Relaxed structures: C4H6I2N2Zn

Hydrostatic pressure was applied to C4H6I2N2Zn. The atoms and the lattice relaxed at each pressure.

C4H6I2N2Zn (Cmcm), relaxed in r2SCAN+D3(BJ) (our DFT code):
{"group": "Cmcm", "cell": {"a": 8.641, "b": 11.052, "c": 10.607}, "sites": [["C", "8f", 0, 0.1746, 0.5573], ["C", "8f", 0, 0.2707, 0.0334], ["H", "8f", 0, 0.2139, 0.6513], ["H", "16h", 0.1032, 0.119, 0.5451], ["I", "8g", 0.2467, 0.0823, 0.25], ["N", "8f", 0, 0.3476, 0.1062], ["Zn", "4c", 0, 0.4653, 0.25]]}

C4H6I2N2Zn (Cmcm), relaxed in r2SCAN+D3(BJ)-ATM (our DFT code):
{"group": "Cmcm", "cell": {"a": 8.677, "b": 11.064, "c": 10.63}, "sites": [["C", "8f", 0, 0.1744, 0.5568], ["C", "8f", 0, 0.2703, 0.0338], ["H", "8f", 0, 0.2138, 0.6506], ["H", "16h", 0.1028, 0.1189, 0.5446], ["I", "8g", 0.2477, 0.0819, 0.25], ["N", "8f", 0, 0.3471, 0.1065], ["Zn", "4c", 0, 0.4648, 0.25]]}

C4H6I2N2Zn (Cmcm), relaxed in LDA (CP2K):
{"group": "Cmcm", "cell": {"a": 8.405, "b": 10.644, "c": 10.422}, "sites": [["C", "8f", 0, 0.1691, 0.5645], ["C", "8f", 0, 0.2649, 0.0296], ["H", "8f", 0, 0.2144, 0.6597], ["H", "16h", 0.1073, 0.1096, 0.5559], ["I", "8g", 0.2435, 0.0859, 0.25], ["N", "8f", 0, 0.3445, 0.1052], ["Zn", "4c", 0, 0.4613, 0.25]]}

C4H6I2N2Zn (Cmcm), at 0.5 GPa, relaxed in r2SCAN+D3(BJ) (our DFT code):
{"group": "Cmcm", "cell": {"a": 8.464, "b": 10.873, "c": 10.469}, "sites": [["C", "8f", 0, 0.1716, 0.5589], ["C", "8f", 0, 0.2708, 0.0311], ["H", "8f", 0, 0.21, 0.6548], ["H", "16h", 0.1054, 0.1154, 0.5455], ["I", "8g", 0.242, 0.0862, 0.25], ["N", "8f", 0, 0.35, 0.1036], ["Zn", "4c", 0, 0.468, 0.25]]}

C4H6I2N2Zn (Cmcm), at 0.5 GPa, relaxed in rVV10 (our DFT code):
{"group": "Cmcm", "cell": {"a": 8.496, "b": 10.869, "c": 10.437}, "sites": [["C", "8f", 0, 0.1692, 0.5619], ["C", "8f", 0, 0.2694, 0.0286], ["H", "8f", 0, 0.2074, 0.659], ["H", "16h", 0.1057, 0.1124, 0.5486], ["I", "8g", 0.239, 0.0888, 0.25], ["N", "8f", 0, 0.3497, 0.1014], ["Zn", "4c", 0, 0.4707, 0.25]]}

C4H6I2N2Zn (Cmcm), at 0.5 GPa, relaxed in r2SCAN+D3(BJ)-ATM (our DFT code):
{"group": "Cmcm", "cell": {"a": 8.499, "b": 10.897, "c": 10.485}, "sites": [["C", "8f", 0, 0.172, 0.5586], ["C", "8f", 0, 0.2708, 0.0314], ["H", "8f", 0, 0.2105, 0.6543], ["H", "16h", 0.105, 0.1159, 0.5453], ["I", "8g", 0.2429, 0.0858, 0.25], ["N", "8f", 0, 0.3498, 0.1039], ["Zn", "4c", 0, 0.4677, 0.25]]}

C4H6I2N2Zn (Cmcm), at 0.5 GPa, relaxed in LDA (CP2K):
{"group": "Cmcm", "cell": {"a": 8.296, "b": 10.541, "c": 10.251}, "sites": [["C", "8f", 0, 0.1672, 0.5639], ["C", "8f", 0, 0.2672, 0.0282], ["H", "8f", 0, 0.2095, 0.6623], ["H", "16h", 0.1088, 0.1077, 0.5527], ["I", "8g", 0.24, 0.0912, 0.25], ["N", "8f", 0, 0.3499, 0.1023], ["Zn", "4c", 0, 0.4668, 0.25]]}

C4H6I2N2Zn (Cmcm), at 1 GPa, relaxed in r2SCAN+D3(BJ) (our DFT code):
{"group": "Cmcm", "cell": {"a": 8.38, "b": 10.71, "c": 10.347}, "sites": [["C", "8f", 0, 0.1693, 0.5601], ["C", "8f", 0, 0.2714, 0.029], ["H", "8f", 0, 0.2066, 0.6577], ["H", "16h", 0.1065, 0.1125, 0.5456], ["I", "8g", 0.2399, 0.0904, 0.25], ["N", "8f", 0, 0.3528, 0.1012], ["Zn", "4c", 0, 0.4709, 0.25]]}

C4H6I2N2Zn (Cmcm), at 1 GPa, relaxed in rVV10 (our DFT code):
{"group": "Cmcm", "cell": {"a": 8.423, "b": 10.704, "c": 10.336}, "sites": [["C", "8f", 0, 0.1668, 0.5626], ["C", "8f", 0, 0.27, 0.0268], ["H", "8f", 0, 0.2039, 0.6612], ["H", "16h", 0.1067, 0.1095, 0.5481], ["I", "8g", 0.2373, 0.0928, 0.25], ["N", "8f", 0, 0.3525, 0.0992], ["Zn", "4c", 0, 0.4735, 0.25]]}

C4H6I2N2Zn (Cmcm), at 1 GPa, relaxed in r2SCAN+D3(BJ)-ATM (our DFT code):
{"group": "Cmcm", "cell": {"a": 8.405, "b": 10.732, "c": 10.363}, "sites": [["C", "8f", 0, 0.1696, 0.5599], ["C", "8f", 0, 0.2713, 0.0293], ["H", "8f", 0, 0.2071, 0.6573], ["H", "16h", 0.1063, 0.1129, 0.5456], ["I", "8g", 0.2406, 0.0899, 0.25], ["N", "8f", 0, 0.3524, 0.1015], ["Zn", "4c", 0, 0.4705, 0.25]]}

C4H6I2N2Zn (Cmcm), at 1 GPa, relaxed in LDA (CP2K):
{"group": "Cmcm", "cell": {"a": 8.222, "b": 10.414, "c": 10.154}, "sites": [["C", "8f", 0, 0.1652, 0.5645], ["C", "8f", 0, 0.2679, 0.0266], ["H", "8f", 0, 0.2063, 0.6644], ["H", "16h", 0.1099, 0.1053, 0.5522], ["I", "8g", 0.2381, 0.0948, 0.25], ["N", "8f", 0, 0.3527, 0.1001], ["Zn", "4c", 0, 0.4694, 0.25]]}

C4H6I2N2Zn (Cmcm), at 2 GPa, relaxed in r2SCAN+D3(BJ) (our DFT code):
{"group": "Cmcm", "cell": {"a": 8.257, "b": 10.438, "c": 10.182}, "sites": [["C", "8f", 0, 0.1653, 0.5617], ["C", "8f", 0, 0.2723, 0.0258], ["H", "8f", 0, 0.2009, 0.6617], ["H", "16h", 0.1083, 0.1077, 0.5454], ["I", "8g", 0.2371, 0.0969, 0.25], ["N", "8f", 0, 0.3573, 0.0973], ["Zn", "4c", 0, 0.4753, 0.25]]}

C4H6I2N2Zn (Cmcm), at 2 GPa, relaxed in r2SCAN+D3(BJ)-ATM (our DFT code):
{"group": "Cmcm", "cell": {"a": 8.271, "b": 10.461, "c": 10.198}, "sites": [["C", "8f", 0, 0.1657, 0.5616], ["C", "8f", 0, 0.2722, 0.026], ["H", "8f", 0, 0.2015, 0.6614], ["H", "16h", 0.1081, 0.1082, 0.5455], ["I", "8g", 0.2374, 0.0964, 0.25], ["N", "8f", 0, 0.3569, 0.0976], ["Zn", "4c", 0, 0.4749, 0.25]]}

C4H6I2N2Zn (Cmcm), at 2 GPa, relaxed in LDA (CP2K):
{"group": "Cmcm", "cell": {"a": 8.111, "b": 10.196, "c": 10.01}, "sites": [["C", "8f", 0, 0.1622, 0.5652], ["C", "8f", 0, 0.2695, 0.0239], ["H", "8f", 0, 0.2014, 0.6675], ["H", "16h", 0.1115, 0.1017, 0.5511], ["I", "8g", 0.2353, 0.1007, 0.25], ["N", "8f", 0, 0.3577, 0.0965], ["Zn", "4c", 0, 0.4739, 0.25]]}
